Tetragonal Y2Co5P2 from first principles

This crystal was built from Y2Rh5P2 (P4/mmm) by replacing Rh by Co.

How was it computed?
Our DFT code relaxed the cell in r2SCAN, with our DFT code's soft PAW datasets, plane waves to 500 eV, Gaussian smearing of 0.1 eV. A copy was also relaxed with the hybrid HSE06 (our DFT code) and PBEsol (our DFT code).

Computing times, on virtual CPUs of a shared AMD EPYC server
Method | k-points | One run
r2SCAN (our DFT code) | 7×7×4 | 75 s on 1 CPU
PBEsol (our DFT code) | 7×7×4 | 48 s on 1 CPU
TM (VASP) | 7×7×4 | not given
r2SCAN+rVV10 (our DFT code) | 7×7×4 | 43 s on 1 CPU
HSE06 (our DFT code) | 7×7×4 | 53 s on 8 CPUs
PBEsol+DMFT (w2dynamics) | 10×10×4 | not given
One run is the wall time to compute the 9-atom cell from scratch, at fixed geometry with those k-points, plus any analysis of its bands, orbitals and charges, which differs between methods. DMFT's k-points and times are for primitive cells, which can have fewer atoms, and one run covers its bands and all the iterations of its loop.

r2SCAN tends to overstate a metal's moments. The formation energy's elemental references include orthorhombic P. HSE06 tends to make a metal's bands too wide and its moments too large, so a GGA is often nearer to measurement. The density of states is a broadened average over interpolated bands, and can be 20% or more from the value at the Fermi level itself. Bulk Y2Co5P2 was computed with parallel spins. At its relaxed geometry under PBEsol, one antiparallel start ends within 15 meV per magnetic atom, so the true order is left open. That test may not hold for r2SCAN, which finds much larger moments.

What does the calculation predict?
Property | r2SCAN | HSE06 | PBEsol
Formation energy (eV/atom) | −0.482 | n/a | −0.615
Spin moment per atom (μB) | 0.14 | 0.70 | 0.06
Volume per atom (Å³) | 13.94 | n/a | 13.54
Bulk modulus (GPa) | n/a | n/a | 144
Density of states at E_F (states/eV per atom) | 0.39 | 0.18 | 0.65
Shear modulus (GPa) | n/a | n/a | 86

It has no band gap in r2SCAN, and the states at the Fermi level are mainly Co d. It has none in HSE06 either. Dynamical mean-field theory (PBEsol+DMFT in w2dynamics; U = 7.3 eV and J = 0.88 eV on Co d; a static U of 2 eV on P p) describes the paramagnet at 600 K. Such results depend on U and J, and some true Mott insulators stay metals. The paramagnet is a Fermi liquid. It has a mass enhancement of 1.6 and no large unscreened d moment.

What is known of its stability?
At 0 K, PBEsol finds no imaginary vibration at the zone centre.

Where are the atoms?
The crystal is tetragonal (P4/mmm). Its primitive cell in fractional coordinates:
a, b, c = 3.873, 3.873, 8.362 Å; α, β, γ = 90°, 90°, 90°
P 0.5 0.5 0.3419
P 0.5 0.5 0.6581
Y 0 0 0
Y 0 0 0.5
Co 0.5 0.5 0
Co 0 0.5 0.2319
Co 0 0.5 0.7681
Co 0.5 0 0.2319
Co 0.5 0 0.7681